Crystal record: Ni6Ga4AlTl (I4/mmm)

This crystal was derived from Ni3Ga2Al (P4/mmm) by replacing 50% of the Al by In in an ordered pattern, then replacing In by Tl.

How was it computed?
The geometry is from r2SCAN (our DFT code, 500 eV cutoff) under symmetry constraints. Values from the hybrid HSE06 (our DFT code) and PBEsol (our DFT code) follow a separate relaxation.

Computing times, on virtual CPUs of a shared AMD EPYC server
Method | k-points | One run
r2SCAN (our DFT code) | 8×8×8 | 1.8 min on 1 CPU
PBEsol (our DFT code) | 8×8×8 | 70 s on 1 CPU
rMS-RPBEl (VASP) | 8×8×8 | not given
r2SCAN (our DFT code, second run) | 8×8×8 | 69 s on 1 CPU
HSE06 (our DFT code) | 8×8×8 | 78 s on 16 CPUs
One run is the wall time to compute the 12-atom cell from scratch, at fixed geometry with those k-points, plus any analysis of its bands, orbitals and charges, which differs between methods.

The properties listed below are for a state with no moment on Ni. HSE06 tends to make a metal's bands too wide and its moments too large, so a GGA is often nearer to measurement. The density of states is a broadened average over interpolated bands, and can be 20% or more from the value at the Fermi level itself.

Where are the atoms?
The crystal is tetragonal (I4/mmm). Its primitive cell in POSCAR format:
Ni6Ga4AlTl
1.0
-2.9215 2.9215 0
-2.9215 -2.9215 0
2.9215 0 8.8851
Tl Al Ni Ga
1 1 6 4
Direct
0.25 0.75 0.5
0.75 0.25 0.5
0 0 0
0.5 0.5 0
0.1542 0.1542 0.3085
0.6542 0.6542 0.3085
0.3458 0.3458 0.6915
0.8458 0.8458 0.6915
0.078 0.578 0.1561
0.5809 0.0809 0.1619
0.422 0.922 0.8439
0.9191 0.4191 0.8381

What is known of its stability?
At 0 K, r2SCAN finds no imaginary vibration at the zone centre.

What does the calculation predict?
Property | r2SCAN | HSE06 | PBEsol
Formation energy (eV/atom) | −0.249 | −0.339 | −0.306
Volume per atom (Å³) | 12.64 | 12.67 | 12.56
Bulk modulus (GPa) | n/a | 158 | 162
Density of states within 0.4 eV of E_F (states/eV per atom) | 0.42 | 0.28 | 0.44
Shear modulus (GPa) | n/a | 56 | 47
Debye temperature from elasticity (K) | n/a | 349 | 321

It has no band gap in r2SCAN, and the states at the Fermi level are mainly Ni d. It has none in HSE06 either. The machine-learned potential MACE-MPA-0 disagrees on the shear modulus, giving 30 GPa.